Ca2Ag3Ga3 (Pm)

The starting structure is that of SrHg3 (Cmcm), with Hg replaced by equal parts of Ag and Ga and Sr replaced by Ca in one ordered arrangement.

How was it computed?
We optimised the atoms and lattice with plane-wave PBE in GPAW, keeping the symmetry. For comparison we relaxed it with the machine-learned potential PET-OMat-S.

Computing times, on virtual CPUs of a shared server
Method | k-points | One run
PBE (GPAW) | 7×9×7 | 2.5 min on 6 CPUs
LAK (VASP) | 7×9×7 | not given
PET-OMat-S | n/a | under 1 s on 1 CPU
One run is the wall time to compute the 8-atom cell from scratch, at fixed geometry with those k-points, plus any analysis of its bands, orbitals and charges, which differs between methods.

The density of states is a broadened average over interpolated bands, and can be 20% or more from the value at the Fermi level itself. The k-mesh alone can make changes of about 3% in the density of states, so its trend here is hardly resolved.

What does the calculation predict?
Formation energy (eV/atom): PBE gives −0.306, PET-OMat-S gives −0.299
Volume per atom (Å³): PBE gives 21.50, PET-OMat-S gives 21.54
Bulk modulus (GPa): PET-OMat-S gives 50
Density of states at E_F (states/eV per atom): PBE gives 0.47

It has no band gap in PBE.

What is known of its stability?
At 0 K, PET-OMat-S finds no imaginary vibration in a supercell of 16 atoms.

Where are the atoms?
The crystal is monoclinic (Pm). Its primitive cell in POSCAR format:
Ca2Ag3Ga3
1.0
7.1053 -0.0117 0
0 0 4.4812
-4.6465 -5.3938 0
Ca Ga Ag
2 3 3
Direct
0.2953 0.5 0.7045
0.6993 0 0.2903
0.8907 0.5 0.1213
0.3321 0.5 0.2034
0.1134 0 0.8783
0.7996 0.5 0.6668
0.1935 0 0.3197
0.6762 0 0.8156